Relaxed structures: B6N5P

Biaxial strain was applied to B6N5P in the (0001) plane. Positive strain is tensile. Indices refer to the conventional cell of the ordered crystal (R3). The atoms and the rest of the lattice relaxed, so that the only stress is the imposed one.

B6N5P (R3), -1.2% biaxial strain in the (0001) plane, relaxed in PBEsol (VASP):
{"group": "R3", "cell": {"a": 4.562, "c": 13.282}, "sites": [["B", "3a", 0, 0, 0.1782], ["B", "3a", 0, 0, 0.4979], ["B", "3a", 0, 0, 0.8355], ["B", "9b", 0.0421, 0.3376, 0.3294], ["N", "3a", 0, 0, 0.3725], ["N", "3a", 0, 0, 0.7093], ["N", "9b", 0.0106, 0.3399, 0.209], ["P", "3a", 0, 0, 0.0414]]}

B6N5P (R3), -2.4% biaxial strain in the (0001) plane, relaxed in PBEsol (VASP):
{"group": "R3", "cell": {"a": 4.507, "c": 13.31}, "sites": [["B", "3a", 0, 0, 0.1641], ["B", "3a", 0, 0, 0.5021], ["B", "3a", 0, 0, 0.822], ["B", "9b", 0.0043, 0.3759, 0.0042], ["N", "3a", 0, 0, 0.2906], ["N", "3a", 0, 0, 0.6275], ["N", "9b", 0.0035, 0.3267, 0.4576], ["P", "3a", 0, 0, 0.9583]]}

B6N5P (R3), -3.6% biaxial strain in the (0001) plane, relaxed in PBEsol (VASP):
{"group": "R3", "cell": {"a": 4.452, "c": 13.339}, "sites": [["B", "3a", 0, 0, 0.1778], ["B", "3a", 0, 0, 0.4979], ["B", "3a", 0, 0, 0.8362], ["B", "9b", 0.0429, 0.3377, 0.3288], ["N", "3a", 0, 0, 0.3726], ["N", "3a", 0, 0, 0.7096], ["N", "9b", 0.0096, 0.34, 0.2091], ["P", "3a", 0, 0, 0.042]]}

B6N5P (R3), -3.6% biaxial strain in the (0001) plane, other dimensions held, relaxed in PBEsol (VASP):
{"group": "R3", "cell": {"a": 4.452, "c": 13.255}, "sites": [["B", "3a", 0, 0, 0.178], ["B", "3a", 0, 0, 0.4976], ["B", "3a", 0, 0, 0.8359], ["B", "9b", 0.0431, 0.3377, 0.3289], ["N", "3a", 0, 0, 0.3728], ["N", "3a", 0, 0, 0.7098], ["N", "9b", 0.0098, 0.3401, 0.2091], ["P", "3a", 0, 0, 0.0419]]}
